Monoclinic Rb2InLuS4 from first principles

This crystal was built from Rb2YScS4 (P2/m) by replacing Y by In, then replacing Sc by Lu.

Our DFT code relaxed the cell in r2SCAN, with our DFT code's soft PAW datasets, plane waves to 500 eV, Gaussian smearing of 0.02 eV. That geometry also served for the hybrid HSE06 (our DFT code) and Hartree-Fock+SOC (our DFT code). A copy was also relaxed with PBEsol (our DFT code).

Computing times, on virtual CPUs of a shared AMD EPYC server
Method | k-points | One run
r2SCAN (our DFT code) | 4×6×3 | 56 s on 1 CPU
PBEsol (our DFT code) | 4×6×3 | 32 s on 1 CPU
SCAN (VASP) | 4×6×3 | not given
HSE06 (our DFT code) | 2×4×2 | 58 s on 1 CPU
Hartree-Fock+SOC (our DFT code) | 2×4×2 | 9.8 min on 2 CPUs
One run is the wall time to compute the 8-atom cell from scratch, at fixed geometry with those k-points, plus any analysis of its bands, orbitals and charges, which differs between methods.

The formation energy's elemental references include the S8 molecule. Hartree-Fock is exact exchange with no correlation, and so no screening. Hartree-Fock typically makes a semiconductor's gap 5.9 eV too wide.

The crystal is monoclinic (P2/m). Its primitive cell in fractional coordinates:
a, b, c = 6.875, 3.942, 7.981 Å; α, β, γ = 90°, 106.95°, 90°
S 0.2243 0 0.6862
S 0.7757 0 0.3138
S 0.2704 0.5 0.3094
S 0.7296 0.5 0.6906
Lu 0.5 0 0.5
Rb 0 0 0
Rb 0.5 0.5 0
In 0 0.5 0.5

Rb has 6 S at 3.28 to 3.31 Å; Lu has 6 S at 2.70 to 2.73 Å; In has 6 S at 2.67 to 2.72 Å.

At 0 K, r2SCAN finds no imaginary vibration at the zone centre.

Property | Method and value
Band gap (eV) | r2SCAN gives 1.96, HSE06 gives 2.54, PBEsol gives 1.43, Hartree-Fock+SOC gives 8.85
Formation energy (eV/atom) | r2SCAN gives −1.605, PBEsol gives −1.375
Volume per atom (Å³) | r2SCAN gives 25.86, PBEsol gives 25.14
Mean static permittivity | r2SCAN gives 12.4, PBEsol gives 13.6
Bulk modulus (GPa) | PBEsol gives 48
Harmonic-mean electron mass (m_e) | r2SCAN gives 0.398, PBEsol gives 0.374
Harmonic-mean hole mass (m_e) | PBEsol gives 0.53
Mean electronic permittivity | r2SCAN gives 4.87, PBEsol gives 5.57

In r2SCAN the gap is indirect; the valence edge is mainly S p; the conduction edge is mainly In s and Lu d.